Relaxed structures: Hf4CN3

Films of Hf4CN3 with (010) faces were cut to different thicknesses. Each has the bulk's composition, and bare surfaces. Indices refer to the conventional cell of the ordered crystal (C2/m). On the cubic axes of the simpler crystal in which C and N aren't told apart, (010) is of the type {110}. The in-plane lattice was held at the bulk's, and all atoms relaxed.

Hf4CN3 (C2/m), relaxed in PBEsol (VASP):
{"group": "C2/m", "cell": {"a": 10.598, "b": 3.198, "c": 5.538, "beta": 99.97}, "sites": [["C", "2a", 0, 0, 0], ["Hf", "4i", 0.1232, 0, 0.3725], ["Hf", "4i", 0.1239, 0.5, 0.8762], ["N", "2d", 0, 0.5, 0.5], ["N", "4i", 0.249, 0.5, 0.2524]]}

The (010) surface of Hf4CN3 (C2/m), 4.8 Å film, relaxed in r2SCAN (VASP):
24
Lattice="5.5662 0.0006 0 -1.8431 10.494 0 0 0 16.1978" pbc="T T F"
C -0.922 5.247 6.46
N 2.783 0 6.584
Hf 4.668 1.353 6.58
N 0.918 2.579 6.599
Hf 2.724 3.907 6.598
Hf 0.999 6.588 6.598
N 2.805 7.916 6.599
Hf -0.945 9.141 6.58
C 0 0 8.099
Hf 1.864 1.288 8.099
N 3.713 2.614 8.099
Hf -0.021 3.964 8.099
N 1.862 5.247 8.099
Hf 3.744 6.53 8.099
N 0.01 7.88 8.099
Hf 1.859 9.206 8.099
N 2.783 0 9.614
Hf 4.668 1.353 9.618
N 0.918 2.579 9.598
Hf 2.724 3.907 9.6
Hf 0.999 6.588 9.6
N 2.805 7.916 9.598
Hf -0.945 9.141 9.618
C -0.922 5.247 9.738

The (010) surface of Hf4CN3 (C2/m), 4.8 Å film, relaxed in PBEsol (VASP):
24
Lattice="5.5375 0 0 -1.8346 10.4382 0 0 0 16.1978" pbc="T T F"
C -0.917 5.219 6.458
N 2.769 0 6.573
Hf 4.63 1.34 6.596
N 0.913 2.572 6.593
Hf 2.7 3.882 6.608
Hf 1.003 6.556 6.608
N 2.79 7.866 6.593
Hf -0.928 9.098 6.596
C 0 0 8.099
Hf 1.851 1.285 8.099
N 3.69 2.603 8.099
Hf -0.024 3.937 8.099
N 1.851 5.219 8.099
Hf 3.727 6.501 8.099
N 0.013 7.835 8.099
Hf 1.852 9.154 8.099
N 2.769 0 9.625
Hf 4.63 1.34 9.602
N 0.913 2.572 9.605
Hf 2.7 3.882 9.59
Hf 1.003 6.556 9.59
N 2.79 7.866 9.605
Hf -0.928 9.098 9.602
C -0.917 5.219 9.739

The (010) surface of Hf4CN3 (C2/m), 6.4 Å film, relaxed in r2SCAN (VASP):
32
Lattice="5.5662 0.0006 0 -1.8431 10.494 0 0 0 17.7967" pbc="T T F"
Hf 2.719 3.951 6.499
C -0.922 5.247 6.467
Hf 1.004 6.544 6.499
N 2.783 0 6.626
N 0.931 2.569 6.621
N 2.792 7.926 6.621
Hf 4.576 1.351 6.654
Hf -0.853 9.143 6.654
Hf -0.018 3.958 7.949
Hf 3.741 6.537 7.949
C 0 0 8.041
N 1.862 5.247 8.04
Hf 1.836 1.315 8.076
N 3.707 2.614 8.059
N 0.016 7.88 8.059
Hf 1.888 9.179 8.076
N 0.937 2.633 9.738
Hf 2.809 3.932 9.721
Hf 0.914 6.562 9.721
N 2.786 7.861 9.738
N 2.783 0 9.757
Hf 4.663 1.29 9.847
C -0.922 5.247 9.756
Hf -0.94 9.205 9.847
Hf 0.069 3.896 11.142
Hf 3.654 6.598 11.142
N 3.714 2.679 11.175
N 1.862 5.247 11.17
N 0.009 7.816 11.175
C 0 0 11.329
Hf 1.926 1.297 11.298
Hf 1.798 9.198 11.298

The (010) surface of Hf4CN3 (C2/m), 6.4 Å film, relaxed in PBEsol (VASP):
32
Lattice="5.5375 0 0 -1.8346 10.4382 0 0 0 17.7967" pbc="T T F"
C -0.917 5.219 6.462
N 2.769 0 6.611
N 0.932 2.556 6.601
Hf 2.717 3.904 6.591
Hf 0.986 6.534 6.591
N 2.77 7.883 6.601
Hf 4.587 1.324 6.66
Hf -0.885 9.114 6.66
N 3.696 2.598 8.05
Hf -0.014 3.93 7.986
N 1.851 5.219 8.046
Hf 3.717 6.508 7.986
N 0.007 7.841 8.05
C 0 0 8.065
Hf 1.839 1.302 8.078
Hf 1.864 9.136 8.078
N 0.924 2.622 9.747
Hf 2.782 3.917 9.719
C -0.917 5.219 9.732
Hf 0.921 6.521 9.719
N 2.779 7.817 9.747
N 2.769 0 9.751
Hf 4.635 1.289 9.811
Hf -0.932 9.149 9.811
Hf 0.033 3.895 11.137
Hf 3.67 6.543 11.137
Hf 1.904 1.315 11.206
N 3.688 2.664 11.195
N 1.851 5.219 11.186
N 0.015 7.775 11.195
Hf 1.799 9.123 11.206
C 0 0 11.335

The (010) surface of Hf4CN3 (C2/m), 8.0 Å film, relaxed in r2SCAN (VASP):
40
Lattice="5.5662 0.0006 0 -1.8431 10.494 0 0 0 19.3956" pbc="T T F"
Hf 2.754 3.942 6.545
C -0.922 5.247 6.484
Hf 0.969 6.553 6.545
N 2.783 0 6.637
Hf 4.63 1.355 6.588
N 0.924 2.589 6.638
N 2.799 7.905 6.638
Hf -0.907 9.14 6.588
C 0 0 8.029
Hf 1.844 1.308 8.014
Hf -0.015 3.968 8.001
Hf 3.738 6.526 8.001
Hf 1.879 9.187 8.014
N 3.707 2.624 8.05
N 1.862 5.247 8.066
N 0.016 7.871 8.05
N 2.783 0 9.698
Hf 4.648 1.304 9.698
N 0.936 2.618 9.698
Hf 2.798 3.949 9.698
C -0.922 5.247 9.698
Hf 0.925 6.546 9.698
N 2.787 7.876 9.698
Hf -0.925 9.19 9.698
N 3.707 2.624 11.345
N 1.862 5.247 11.329
N 0.016 7.871 11.345
C 0 0 11.367
Hf 1.844 1.308 11.382
Hf -0.015 3.968 11.394
Hf 3.738 6.526 11.394
Hf 1.879 9.187 11.382
N 2.783 0 12.759
Hf 4.63 1.355 12.807
N 0.924 2.589 12.757
N 2.799 7.905 12.757
Hf -0.907 9.14 12.807
Hf 2.754 3.942 12.851
C -0.922 5.247 12.912
Hf 0.969 6.553 12.851

The (010) surface of Hf4CN3 (C2/m), 8.0 Å film, relaxed in PBEsol (VASP):
40
Lattice="5.5375 0 0 -1.8346 10.4382 0 0 0 19.3956" pbc="T T F"
C -0.917 5.219 6.479
N 2.769 0 6.624
Hf 4.616 1.33 6.623
N 0.925 2.573 6.622
Hf 2.738 3.901 6.623
Hf 0.965 6.537 6.623
N 2.778 7.866 6.622
Hf -0.914 9.108 6.623
Hf 1.839 1.299 8.037
Hf -0.013 3.94 8.021
Hf 3.716 6.499 8.021
Hf 1.864 9.14 8.037
C 0 0 8.051
N 3.69 2.608 8.055
N 1.851 5.219 8.063
N 0.013 7.83 8.055
N 2.769 0 9.698
Hf 4.619 1.301 9.698
N 0.926 2.604 9.698
Hf 2.776 3.925 9.698
C -0.917 5.219 9.698
Hf 0.927 6.513 9.698
N 2.777 7.834 9.698
Hf -0.916 9.137 9.698
C 0 0 11.344
N 3.69 2.608 11.34
N 1.851 5.219 11.332
N 0.013 7.83 11.34
Hf 1.839 1.299 11.359
Hf -0.013 3.94 11.374
Hf 3.716 6.499 11.374
Hf 1.864 9.14 11.359
N 2.769 0 12.771
Hf 4.616 1.33 12.772
N 0.925 2.573 12.774
Hf 2.738 3.901 12.772
Hf 0.965 6.537 12.772
N 2.778 7.866 12.774
Hf -0.914 9.108 12.772
C -0.917 5.219 12.917
